Relaxed structures: LaTiTaO6

Biaxial strain was applied to LaTiTaO6 in the (0001) plane. Positive strain is tensile. The atoms and the rest of the lattice relaxed, so that the only stress is the imposed one.

LaTiTaO6 (P-31c), relaxed in r2SCAN:
{"group": "P-31c", "cell": {"a": 5.217, "c": 10.332}, "sites": [["La", "2b", 0, 0, 0], ["O", "12i", 0.0031, 0.3755, 0.1445], ["Ta", "2d", "1/3", "2/3", 0.75], ["Ti", "2c", "1/3", "2/3", 0.25]]}

LaTiTaO6 (P-31c), -0.5% biaxial strain in the (0001) plane, relaxed in r2SCAN:
{"group": "P-31c", "cell": {"a": 5.191, "c": 10.39}, "sites": [["La", "2b", 0, 0, 0], ["O", "12i", 0.0033, 0.375, 0.1446], ["Ta", "2d", "1/3", "2/3", 0.75], ["Ti", "2c", "1/3", "2/3", 0.25]]}

LaTiTaO6 (P-31c), -0.5% biaxial strain in the (0001) plane, relaxed in PBEsol:
{"group": "P-31c", "cell": {"a": 5.17, "c": 10.319}, "sites": [["La", "2b", 0, 0, 0], ["O", "12i", 0.0038, 0.3736, 0.1439], ["Ta", "2d", "1/3", "2/3", 0.75], ["Ti", "2c", "1/3", "2/3", 0.25]]}

LaTiTaO6 (P-31c), +0.5% biaxial strain in the (0001) plane, relaxed in r2SCAN:
{"group": "P-31c", "cell": {"a": 5.243, "c": 10.274}, "sites": [["La", "2b", 0, 0, 0], ["O", "12i", 0.0029, 0.3759, 0.1443], ["Ta", "2d", "1/3", "2/3", 0.75], ["Ti", "2c", "1/3", "2/3", 0.25]]}

LaTiTaO6 (P-31c), +0.5% biaxial strain in the (0001) plane, relaxed in PBEsol:
{"group": "P-31c", "cell": {"a": 5.222, "c": 10.2}, "sites": [["La", "2b", 0, 0, 0], ["O", "12i", 0.0034, 0.3745, 0.1436], ["Ta", "2d", "1/3", "2/3", 0.75], ["Ti", "2c", "1/3", "2/3", 0.25]]}

LaTiTaO6 (P-31c), +1% biaxial strain in the (0001) plane, relaxed in r2SCAN:
{"group": "P-31c", "cell": {"a": 5.269, "c": 10.216}, "sites": [["La", "2b", 0, 0, 0], ["O", "12i", 0.0027, 0.3763, 0.1441], ["Ta", "2d", "1/3", "2/3", 0.75], ["Ti", "2c", "1/3", "2/3", 0.25]]}

LaTiTaO6 (P-31c), +1% biaxial strain in the (0001) plane, relaxed in PBEsol:
{"group": "P-31c", "cell": {"a": 5.248, "c": 10.141}, "sites": [["La", "2b", 0, 0, 0], ["O", "12i", 0.0032, 0.3749, 0.1434], ["Ta", "2d", "1/3", "2/3", 0.75], ["Ti", "2c", "1/3", "2/3", 0.25]]}

LaTiTaO6 (P-31c), +1% biaxial strain in the (0001) plane, other dimensions held, relaxed in r2SCAN:
{"group": "P-31c", "cell": {"a": 5.269, "c": 10.332}, "sites": [["La", "2b", 0, 0, 0], ["O", "12i", 0.0026, 0.3756, 0.1451], ["Ta", "2d", "1/3", "2/3", 0.75], ["Ti", "2c", "1/3", "2/3", 0.25]]}

LaTiTaO6 (P-31c), +1% biaxial strain in the (0001) plane, other dimensions held, relaxed in PBEsol:
{"group": "P-31c", "cell": {"a": 5.248, "c": 10.259}, "sites": [["La", "2b", 0, 0, 0], ["O", "12i", 0.003, 0.374, 0.1444], ["Ta", "2d", "1/3", "2/3", 0.75], ["Ti", "2c", "1/3", "2/3", 0.25]]}
